Relaxed structures: Ni2CuAl3

One point defect at a time was put into Ni2CuAl3: Cu-on-Al antisite (next to 8 Al, 1 Cu and 5 Ni); Ni-on-Cu antisite. The perfect cell has 24 atoms. Its lattice was held, and the atoms relaxed.

A neutral Cu-on-Al antisite (next to 8 Al, 1 Cu and 5 Ni) in Ni2CuAl3 (P4mm), 24-atom cell, relaxed in PBEsol (Quantum ESPRESSO):
{"group": "I4mm", "cell": {"a": 6.032, "c": 16.252}, "sites": [["Al", "2a", 0, 0, 0.1527], ["Al", "4b", 0, 0.5, 0.1516], ["Al", "8c", 0.2431, 0.2431, 0.7543], ["Al", "8c", 0.2471, 0.2471, 0.4206], ["Cu", "2a", 0, 0, 0.0007], ["Cu", "2a", 0, 0, 0.5028], ["Cu", "2a", 0, 0, 0.6667], ["Cu", "4b", 0, 0.5, 0.499], ["Ni", "2a", 0, 0, 0.3271], ["Ni", "2a", 0, 0, 0.8387], ["Ni", "4b", 0, 0.5, 0.3323], ["Ni", "8c", 0.2458, 0.2458, 0.5866]]}

A neutral Ni-on-Cu antisite in Ni2CuAl3 (P4mm), 24-atom cell, relaxed in PBEsol (Quantum ESPRESSO):
{"group": "I4mm", "cell": {"a": 6.032, "c": 16.252}, "sites": [["Al", "2a", 0, 0, 0.1551], ["Al", "2a", 0, 0, 0.6479], ["Al", "4b", 0, 0.5, 0.1534], ["Al", "8c", 0.2453, 0.2453, 0.4223], ["Al", "8c", 0.2466, 0.2466, 0.7565], ["Cu", "2a", 0, 0, 0.9991], ["Cu", "4b", 0, 0.5, 0.0001], ["Ni", "2a", 0, 0, 0.3294], ["Ni", "2a", 0, 0, 0.4962], ["Ni", "2a", 0, 0, 0.836], ["Ni", "4b", 0, 0.5, 0.3324], ["Ni", "8c", 0.2481, 0.2481, 0.0874]]}
